Relaxed structures: CsCaSbBr6

In CsCaSbBr6, every Ca atom was replaced by Mg or Ba. Each began in the structure of CsCaSbBr6, and the atoms and the lattice relaxed within its symmetry.

CsCaSbBr6 (P312), relaxed in r2SCAN (our DFT code):
{"group": "P312", "cell": {"a": 7.408, "c": 8.069}, "sites": [["Br", "6l", 0.3745, 0.0077, 0.7034], ["Ca", "1d", "1/3", "2/3", 0.5], ["Cs", "1a", 0, 0, 0], ["Sb", "1f", "2/3", "1/3", 0.5]]}

CsCaSbBr6 (P312), relaxed in LDA (our DFT code):
{"group": "P312", "cell": {"a": 7.282, "c": 7.375}, "sites": [["Br", "6l", 0.3861, 0.0046, 0.7238], ["Ca", "1d", "1/3", "2/3", 0.5], ["Cs", "1a", 0, 0, 0], ["Sb", "1f", "2/3", "1/3", 0.5]]}

CsCaSbBr6 (P312), relaxed in MS-PBEl (VASP):
{"group": "P312", "cell": {"a": 7.568, "c": 8.317}, "sites": [["Br", "6l", 0.3808, 0.011, 0.6984], ["Ca", "1d", "1/3", "2/3", 0.5], ["Cs", "1a", 0, 0, 0], ["Sb", "1f", "2/3", "1/3", 0.5]]}

CsMgSbBr6 (P312), relaxed in PBEsol (VASP):
{"group": "P312", "cell": {"a": 7.052, "c": 8.089}, "sites": [["Br", "6l", 0.0147, 0.3755, 0.6946], ["Cs", "1a", 0, 0, 0], ["Mg", "1d", "1/3", "2/3", 0.5], ["Sb", "1f", "2/3", "1/3", 0.5]]}

CsMgSbBr6 (P312), relaxed in LDA (our DFT code):
{"group": "P312", "cell": {"a": 6.916, "c": 7.9}, "sites": [["Br", "6l", 0.0165, 0.3719, 0.6977], ["Cs", "1a", 0, 0, 0], ["Mg", "1d", "1/3", "2/3", 0.5], ["Sb", "1f", "2/3", "1/3", 0.5]]}

CsMgSbBr6 (P312), relaxed in MS-PBEl (VASP):
{"group": "P312", "cell": {"a": 7.247, "c": 8.405}, "sites": [["Br", "6l", 0.0126, 0.3809, 0.6888], ["Cs", "1a", 0, 0, 0], ["Mg", "1d", "1/3", "2/3", 0.5], ["Sb", "1f", "2/3", "1/3", 0.5]]}

CsBaSbBr6 (P312), relaxed in PBEsol (VASP):
{"group": "P312", "cell": {"a": 7.844, "c": 7.582}, "sites": [["Ba", "1d", "1/3", "2/3", 0.5], ["Br", "6l", 0.3861, 0.0361, 0.7175], ["Cs", "1a", 0, 0, 0], ["Sb", "1f", "2/3", "1/3", 0.5]]}

CsBaSbBr6 (P312), relaxed in LDA (our DFT code) (doubtful: it relaxed to a cell whose proportions differ from the given one's by over 8%):
{"group": "P312", "cell": {"a": 7.82, "c": 6.851}, "sites": [["Ba", "1d", "1/3", "2/3", 0.5], ["Br", "6l", 0.396, 0.0347, 0.7417], ["Cs", "1a", 0, 0, 0], ["Sb", "1f", "2/3", "1/3", 0.5]]}

CsBaSbBr6 (P312), relaxed in MS-PBEl (VASP):
{"group": "P312", "cell": {"a": 8.043, "c": 8.092}, "sites": [["Ba", "1d", "1/3", "2/3", 0.5], ["Br", "6l", 0.3892, 0.0385, 0.706], ["Cs", "1a", 0, 0, 0], ["Sb", "1f", "2/3", "1/3", 0.5]]}
